Computed properties of Pd2Pt2NiCu3 (P4/mmm)

This crystal was built from Pd4NiCu3 (P4/mmm) by making a 2 + 2 superlattice of Pd and Pt (001) planes.

How was it computed?
PBEsol: plane-wave DFT (VASP), gave the structure
HSE06: hybrid DFT (our DFT code), at the PBEsol geometry

Computing times, on virtual CPUs of a shared AMD EPYC server
Method | k-points | One run
PBEsol (VASP) | 8×8×3 | not given
r2SCAN (our DFT code) | 8×8×3 | 72 s on 2 CPUs
HSE06 (our DFT code) | 8×8×3 | 88 s on 16 CPUs
One run is the wall time to compute the 16-atom cell from scratch, at fixed geometry with those k-points, plus any analysis of its bands, orbitals and charges, which differs between methods.

The cell's proportions changed by 24% as it relaxed. The anisotropy is the energy with the spins across an axis, as a mean over such directions, less that with them along it. Here that axis is the crystal's main axis of symmetry. It is the spin-orbit part alone, with no dipolar or shape energy, for a perfectly ordered crystal at 0 K, from the magnetic force theorem on a finer k-mesh than the one listed (in the first method, 17×17×5). In tests on 17 metals, PBEsol gave the measured sign for 16, but came within a factor of two for only 10. HSE06 tends to make a metal's bands too wide and its moments too large, so a GGA is often nearer to measurement. Bulk Pd2Pt2NiCu3 (2 + 2 superlattice) was computed with parallel spins. At its relaxed geometry under PBEsol, one antiparallel start ends within 15 meV per magnetic atom, so the true order is left open. The k-mesh alone can make changes of about 3% in the density of states, so its trend here is hardly resolved.

Where are the atoms?
data_Pd2Pt2NiCu3
_symmetry_space_group_name_H-M 'P4/mmm'
_symmetry_Int_Tables_number 123
_cell_length_a 3.85
_cell_length_b 3.85
_cell_length_c 14.079
_cell_angle_alpha 90
_cell_angle_beta 90
_cell_angle_gamma 90
loop_
_atom_site_label
_atom_site_fract_x
_atom_site_fract_y
_atom_site_fract_z
Ni1 0 0 0.2506
Cu1 0 0 0
Cu2 0 0 0.5
Cu3 0.5 0.5 0.2523
Cu4 0.5 0.5 0
Cu5 0.5 0.5 0.5
Pt1 0 0.5 0.1278
Pd1 0 0.5 0.3752

What is known of its stability?
At 0 K, PBEsol in our DFT code finds no imaginary vibration at the zone centre.

What does the calculation predict?
Property | Method and value
Formation energy (eV/atom) | PBEsol gives −0.086
Spin moment per atom (μB) | PBEsol gives 0.19, HSE06 gives 0.20
Volume per atom (Å³) | PBEsol gives 13.05
Magnetocrystalline anisotropy (positive for an easy axis), in meV/atom | PBEsol gives −0.076

It has no band gap in PBEsol, and the states at the Fermi level are mainly Ni d, Pt d and Pd d. It has none in HSE06 either. r2SCAN in our DFT code disagrees on the magnetocrystalline anisotropy (positive for an easy axis), giving −0.013 meV/atom.